Computed properties of TaW2Mo (Pm)

The starting structure is a calculated one from the Alexandria database (agm003183367).

How was it computed?
We optimised the atoms and lattice with plane-wave r2SCAN in our DFT code, keeping the symmetry. For comparison we relaxed it with PBEsol (our DFT code).

Computing times, on virtual CPUs of a shared AMD EPYC server
Method | k-points | One run
r2SCAN (our DFT code) | 14×8×7 | 1.7 min on 1 CPU
PBEsol (our DFT code) | 14×8×7 | 56 s on 1 CPU
MS-B86bl (VASP) | 14×8×7 | not given
r2SCAN+SOC (our DFT code) | 14×8×7 | 1.7 min on 2 CPUs
HSE06 (our DFT code) | 11×7×6 | 1.8 min on 2 CPUs
HSE12s (our DFT code) | 11×7×6 | 1.8 min on 2 CPUs
PBEsol+DMFT (w2dynamics) | 12×8×6 | not given
One run is the wall time to compute the 4-atom cell from scratch, at fixed geometry with those k-points, plus any analysis of its bands, orbitals and charges, which differs between methods. DMFT's k-points and times are for primitive cells, which can have fewer atoms, and one run covers its bands and all the iterations of its loop.

The plasma energy is the unscreened one, from the bands' slopes on the Fermi surface, which was sampled on a fine grid of its own, and not on the k-mesh. It is not the plasmon's energy, which is shifted by transitions between bands. Among metals that have been measured, Drude fits to optical data mostly come within 10% of such values for simple and noble metals. They are up to about 40% lower for transition metals and their compounds, and lower still for strongly correlated ones. The mean over directions is a root mean square. Spin-orbit coupling can matter with Ta and W: in tests on metals with 5d elements, it lowered the plasma energy by 5% typically and 17% at most. The resistivity is only the part that phonons cause in a perfect, ordered crystal, by the Boltzmann equation with harmonic phonons and no thermal expansion. In tests, half of 74 compounds measured 1.1 to 2 times r2SCAN's value, or 1.2 to 2.1 times PBEsol's, in part from their defects. A quarter measured more, carbides often several times as much, and a few about a third less than was computed. Spin-orbit coupling is left out, and can matter with Ta or W: in tests with Ta, W, Re, Ir and Pt, leaving it out put the resistivity 4 to 36% low. The mean over directions is the inverse of the mean conductivity, and is near a polycrystal's value.

What does the calculation predict?
Property | Method and value
Formation energy (eV/atom) | r2SCAN gives −0.086, PBEsol gives −0.086
Volume per atom (Å³) | r2SCAN gives 16.26, PBEsol gives 15.99
Resistivity from phonons at 300 K (mean over directions), in μΩ cm | r2SCAN gives 4.44, PBEsol gives 4.12
Drude plasma energy (mean over directions), in eV | r2SCAN gives 6.54, PBEsol gives 6.76

It has no band gap in r2SCAN, and the states at the Fermi level are mainly W d and Mo d. It has none in HSE06 or HSE12s either. Dynamical mean-field theory (PBEsol+DMFT in w2dynamics; U = 3.2 eV and J = 0.53 eV on Mo d) describes the paramagnet at 600 K. Such results depend on U and J. The paramagnet is a Fermi liquid. It has a mass enhancement of 1.0 and no large unscreened d moment.

What is known of its stability?
At 0 K, r2SCAN finds no imaginary vibration in a supercell of 120 atoms.

Where are the atoms?
data_TaW2Mo
_symmetry_space_group_name_H-M 'Pm'
_symmetry_Int_Tables_number 6
_cell_length_a 2.772
_cell_length_b 4.501
_cell_length_c 5.295
_cell_angle_alpha 90
_cell_angle_beta 100.13
_cell_angle_gamma 90
loop_
_atom_site_label
_atom_site_fract_x
_atom_site_fract_y
_atom_site_fract_z
Mo1 0.2507 0.5 0.75
Ta1 0.0007 0 0.0002
W1 0.4943 0 0.5
W2 0.7408 0.5 0.2529